Relaxed structures: InAlSe2

In InAlSe2, a fraction x of the Al atoms was replaced by Ga. Every composition used one cell of 8 atoms with 2 of these sites, and the atoms and the lattice relaxed.

InAlSe2 (P-1), relaxed in r2SCAN0 (our DFT code):
{"group": "P-1", "cell": {"a": 6.152, "b": 6.472, "c": 7.201, "alpha": 104.58, "beta": 101.91, "gamma": 118.31}, "sites": [["Al", "2i", 0.2531, 0.5146, 0.0006], ["In", "2i", 0.2137, 0.179, 0.3855], ["Se", "2i", 0.1405, 0.6448, 0.2856], ["Se", "2i", 0.3267, 0.1791, 0.9969]]}

InAlSe2 (P-1), relaxed in HSE06 (VASP):
{"group": "P-1", "cell": {"a": 6.159, "b": 6.506, "c": 7.28, "alpha": 104.38, "beta": 102.16, "gamma": 118.12}, "sites": [["Al", "2i", 0.2527, 0.514, 0.0006], ["In", "2i", 0.2067, 0.1808, 0.3839], ["Se", "2i", 0.1412, 0.6428, 0.284], ["Se", "2i", 0.3281, 0.1809, 0.9982]]}

InAlSe2 (P-1), relaxed in LDA (CP2K):
{"group": "P-1", "cell": {"a": 6.09, "b": 6.213, "c": 6.784, "alpha": 104.29, "beta": 103.42, "gamma": 118.1}, "sites": [["Al", "2i", 0.2543, 0.5179, 0], ["In", "2i", 0.2063, 0.2031, 0.4085], ["Se", "2i", 0.154, 0.6541, 0.3093], ["Se", "2i", 0.3239, 0.1658, 0.9992]]}

In2AlGaSe4 (P1), relaxed in r2SCAN0 (our DFT code):
8
Lattice="6.1946 -0.0418 0.0207 -3.0744 5.6835 -0.0155 -1.5264 -2.8015 6.4014" pbc="T T T"
Ga -0.017 2.92 0.002
Se 1.658 4.647 0.024
Se -1.564 2.855 1.836
In 0.23 -0.104 2.49
In 1.386 2.925 3.916
Se 3.125 -0.008 4.57
Se -0.047 -1.803 6.385
Al 1.604 -0.071 6.404

In2AlGaSe4 (P1), relaxed in HSE06 (VASP):
8
Lattice="6.209 -0.0364 -0.0006 -3.0766 5.718 0.0025 -1.5535 -2.813 6.468" pbc="T T T"
Ga -0.02 2.944 0.004
Se 1.668 4.68 0.018
Se -1.568 2.867 1.857
In 0.182 -0.095 2.508
In 1.442 2.922 3.965
Se 3.095 0.012 4.611
Se -0.069 -1.799 6.454
Al 1.585 -0.057 6.463

In2AlGaSe4 (P1), relaxed in LDA (CP2K):
8
Lattice="6.1206 0.0226 -0.0004 -2.9803 5.4365 -0.0081 -1.5571 -2.7144 5.9917" pbc="T T T"
Ga 0.009 2.83 -0.003
Se 1.67 4.574 0.003
Se -1.512 2.717 1.865
In 0.052 -0.019 2.457
In 1.556 2.741 3.526
Se 3.052 0.032 4.119
Se -0.06 -1.822 5.981
Al 1.568 -0.074 5.987

InGaSe2 (P-1), relaxed in r2SCAN0 (our DFT code):
{"group": "P-1", "cell": {"a": 6.249, "b": 6.413, "c": 7.101, "alpha": 63.75, "beta": 77.97, "gamma": 61.29}, "sites": [["Ga", "2i", 0.2615, 0.484, 0.0011], ["In", "2i", 0.0516, 0.1742, 0.6075], ["Se", "2i", 0.148, 0.173, 0.004], ["Se", "2i", 0.497, 0.6438, 0.7103]]}

InGaSe2 (P-1), relaxed in HSE06 (VASP):
{"group": "P-1", "cell": {"a": 6.271, "b": 6.459, "c": 7.182, "alpha": 63.7, "beta": 77.52, "gamma": 61.36}, "sites": [["Ga", "2i", 0.2621, 0.4834, 0.0012], ["In", "2i", 0.0453, 0.1746, 0.6096], ["Se", "2i", 0.1466, 0.1741, 0.0033], ["Se", "2i", 0.4992, 0.3582, 0.289]]}
